Relaxed structures: Ga4Al2P5As

A uniaxial stress strained Ga4Al2P5As along [010]. Positive strain is tensile. Indices refer to the conventional cell of the ordered crystal (Pmm2). On the tetragonal axes of the simpler crystal in which Al and Ga aren't told apart, [010] is of the type <100>. The atoms and the rest of the lattice relaxed, so that the only stress is the imposed one.

Ga4Al2P5As (Pmm2), -0.5% uniaxial strain along [010], relaxed in PBEsol:
{"group": "Pmm2", "cell": {"a": 3.86, "b": 3.88, "c": 16.482}, "sites": [["Al", "1a", 0, 0, 0.0035], ["Al", "1a", 0, 0, 0.6616], ["As", "1b", 0, 0.5, 0.75], ["Ga", "1a", 0, 0, 0.3324], ["Ga", "1d", 0.5, 0.5, 0.1684], ["Ga", "1d", 0.5, 0.5, 0.4964], ["Ga", "1d", 0.5, 0.5, 0.8386], ["P", "1b", 0, 0.5, 0.0858], ["P", "1b", 0, 0.5, 0.4141], ["P", "1c", 0.5, 0, 0.2502], ["P", "1c", 0.5, 0, 0.5786], ["P", "1c", 0.5, 0, 0.9206]]}

Ga4Al2P5As (Pmm2), -1% uniaxial strain along [010], relaxed in PBEsol:
{"group": "Pmm2", "cell": {"a": 3.841, "b": 3.88, "c": 16.519}, "sites": [["Al", "1a", 0, 0, 0.0036], ["Al", "1a", 0, 0, 0.6617], ["As", "1b", 0, 0.5, 0.7498], ["Ga", "1a", 0, 0, 0.3325], ["Ga", "1d", 0.5, 0.5, 0.1685], ["Ga", "1d", 0.5, 0.5, 0.4965], ["Ga", "1d", 0.5, 0.5, 0.8387], ["P", "1b", 0, 0.5, 0.0857], ["P", "1b", 0, 0.5, 0.414], ["P", "1c", 0.5, 0, 0.2501], ["P", "1c", 0.5, 0, 0.5785], ["P", "1c", 0.5, 0, 0.9205]]}

Ga4Al2P5As (Pmm2), -1.5% uniaxial strain along [010], relaxed in PBEsol:
{"group": "Pmm2", "cell": {"a": 3.821, "b": 3.881, "c": 16.556}, "sites": [["Al", "1a", 0, 0, 0.0037], ["Al", "1a", 0, 0, 0.6618], ["As", "1b", 0, 0.5, 0.7497], ["Ga", "1a", 0, 0, 0.3326], ["Ga", "1d", 0.5, 0.5, 0.1686], ["Ga", "1d", 0.5, 0.5, 0.4966], ["Ga", "1d", 0.5, 0.5, 0.8388], ["P", "1b", 0, 0.5, 0.0856], ["P", "1b", 0, 0.5, 0.4139], ["P", "1c", 0.5, 0, 0.25], ["P", "1c", 0.5, 0, 0.5783], ["P", "1c", 0.5, 0, 0.9203]]}

Ga4Al2P5As (Pmm2), -1.5% uniaxial strain along [010], other dimensions held, relaxed in PBEsol:
{"group": "Pmm2", "cell": {"a": 3.821, "b": 3.879, "c": 16.444}, "sites": [["Al", "1a", 0, 0, 0.0037], ["Al", "1a", 0, 0, 0.6618], ["As", "1b", 0, 0.5, 0.7497], ["Ga", "1a", 0, 0, 0.3326], ["Ga", "1d", 0.5, 0.5, 0.1686], ["Ga", "1d", 0.5, 0.5, 0.4966], ["Ga", "1d", 0.5, 0.5, 0.8388], ["P", "1b", 0, 0.5, 0.0856], ["P", "1b", 0, 0.5, 0.4139], ["P", "1c", 0.5, 0, 0.25], ["P", "1c", 0.5, 0, 0.5783], ["P", "1c", 0.5, 0, 0.9203]]}
